Relaxed structures: UAsS

One point defect at a time was put into UAsS: As vacancy; S vacancy. The perfect cell has 30 atoms. In each cell the atoms and the lattice relaxed.

UAsS (I4/mmm), spin-polarized, relaxed in r2SCAN:
{"group": "I4/mmm", "cell": {"a": 3.919, "c": 16.773}, "sites": [["As", "4c", 0, 0.5, 0], ["S", "4e", 0, 0, 0.3135], ["U", "4e", 0, 0, 0.1408]]}

A neutral As vacancy in UAsS (I4/mmm), 30-atom cell, spin-polarized, relaxed in PBEsol:
{"group": "C2/m", "cell": {"a": 11.92, "b": 15.573, "c": 8.453, "beta": 134.28}, "sites": [["As", "2c", 0, 0, 0.5], ["As", "4i", 0.0968, 0, 0.9022], ["As", "4i", 0.0972, 0.5, 0.8788], ["As", "4i", 0.1996, 0.5, 0.2966], ["As", "4i", 0.2198, 0, 0.3168], ["S", "4g", 0, 0.1828, 0], ["S", "8j", 0.0977, 0.32, 0.4015], ["S", "8j", 0.1994, 0.1812, 0.7988], ["U", "4g", 0, 0.358, 0], ["U", "8j", 0.1014, 0.1438, 0.401], ["U", "8j", 0.2043, 0.3546, 0.8061]]}

A neutral As vacancy in UAsS (I4/mmm), 30-atom cell, spin-polarized, relaxed in r2SCAN (doubtful):
{"group": "C2/m", "cell": {"a": 12.282, "b": 16.64, "c": 8.69, "beta": 134.3}, "sites": [["As", "2b", 0, 0.5, 0], ["As", "4i", 0.0972, 0.5, 0.3976], ["As", "4i", 0.103, 0, 0.3919], ["As", "4i", 0.2009, 0, 0.8011], ["As", "4i", 0.212, 0.5, 0.8123], ["S", "4h", 0, 0.3123, 0.5], ["S", "8j", 0.0979, 0.1842, 0.9008], ["S", "8j", 0.1996, 0.3134, 0.2993], ["U", "4h", 0, 0.1381, 0.5], ["U", "8j", 0.1009, 0.3592, 0.9007], ["U", "8j", 0.205, 0.1395, 0.3067]]}

A neutral S vacancy in UAsS (I4/mmm), 30-atom cell, spin-polarized, relaxed in PBEsol:
{"group": "I4", "cell": {"a": 8.544, "c": 15.586}, "sites": [["As", "4b", 0, 0.5, 0.1993], ["As", "8c", 0.0991, 0.1984, 0.7015], ["As", "8c", 0.1001, 0.1997, 0.2], ["S", "2a", 0, 0, 0.5187], ["S", "8c", 0.0994, 0.7042, 0.0167], ["S", "8c", 0.0996, 0.6996, 0.3821], ["U", "2a", 0, 0, 0.0593], ["U", "2a", 0, 0, 0.3452], ["U", "8c", 0.099, 0.6996, 0.5556], ["U", "8c", 0.102, 0.6965, 0.8431]]}

A neutral S vacancy in UAsS (I4/mmm), 30-atom cell, spin-polarized, relaxed in r2SCAN (doubtful):
{"group": "I4", "cell": {"a": 8.783, "c": 16.68}, "sites": [["As", "4b", 0, 0.5, 0.1996], ["As", "8c", 0.0991, 0.1988, 0.7016], ["As", "8c", 0.1, 0.2008, 0.2004], ["S", "2a", 0, 0, 0.514], ["S", "8c", 0.0988, 0.7061, 0.0119], ["S", "8c", 0.0993, 0.6995, 0.3864], ["U", "2a", 0, 0, 0.0643], ["U", "2a", 0, 0, 0.3409], ["U", "8c", 0.0992, 0.7, 0.5593], ["U", "8c", 0.1019, 0.6961, 0.8403]]}
